Relaxed structures: FeSe2

One point defect at a time was put into FeSe2: Fe vacancy; Fe interstitial; Cu interstitial. The perfect cell has 24 atoms. Its lattice was held, and the atoms relaxed.

A neutral Fe vacancy in FeSe2 (Pnnm), 24-atom cell, spin-polarized, relaxed in PBE (GPAW) (doubtful):
{"group": "C2/m", "cell": {"a": 9.618, "b": 14.423, "c": 7.525, "beta": 129.72}, "sites": [["Fe", "2b", 0, 0.5, 0], ["Fe", "4g", 0, 0.2454, 0], ["Fe", "4h", 0, 0.128, 0.5], ["Fe", "4h", 0, 0.3765, 0.5], ["Se", "4i", 0.207, 0.5, 0.632], ["Se", "4i", 0.2088, 0, 0.6287], ["Se", "8j", 0.0777, 0.3742, 0.8712], ["Se", "8j", 0.0797, 0.1268, 0.8646], ["Se", "8j", 0.2086, 0.2519, 0.6313]]}

A neutral Fe interstitial in FeSe2 (Pnnm), 24-atom cell, relaxed in PBE (GPAW) (doubtful):
25
Lattice="-4.8088 5.7878 0 -4.8088 -5.7878 0 4.8088 0 7.2113" pbc="T T T"
Se -3.622 1.997 0.006
Se -6.013 3.773 0.004
Fe -2.527 -2.838 1.803
Se -3.514 -0.768 1.803
Se -1.309 0.747 1.803
Se -6.088 0.835 1.803
Fe -2.297 2.817 1.803
Fe -4.817 2.893 1.803
Se -3.53 4.944 1.803
Se -3.776 -3.679 3.625
Se -1.204 -2.015 3.602
Fe -4.787 -0.034 3.632
Fe -0.036 0.013 3.631
Se -3.622 1.997 3.6
Se -1.047 3.659 3.625
Se -1.346 -5.012 5.379
Fe -2.412 -2.904 5.409
Se -3.478 -0.796 5.439
Se 1.331 -0.796 5.378
Se -1.346 0.776 5.438
Fe -2.412 2.884 5.408
Se 1.033 -3.679 7.192
Se -1.047 -2.129 7.192
Fe 0.022 -0.034 7.185
Fe 4.773 0.013 7.186

A neutral Cu interstitial in FeSe2 (Pnnm), 24-atom cell, spin-polarized, relaxed in PBE (GPAW) (doubtful):
{"group": "C2/m", "cell": {"a": 9.618, "b": 14.423, "c": 7.525, "beta": 129.72}, "sites": [["Cu", "2c", 0, 0, 0.5], ["Fe", "4f", 0.25, 0.25, 0.5], ["Fe", "4i", 0.2444, 0.5, 0.5052], ["Fe", "8j", 0.2497, 0.3736, 0.9954], ["Se", "4i", 0.1743, 0.5, 0.1304], ["Se", "4i", 0.1784, 0, 0.1328], ["Se", "8j", 0.0423, 0.3746, 0.3681], ["Se", "8j", 0.0445, 0.1298, 0.348], ["Se", "8j", 0.1769, 0.2518, 0.1336]]}
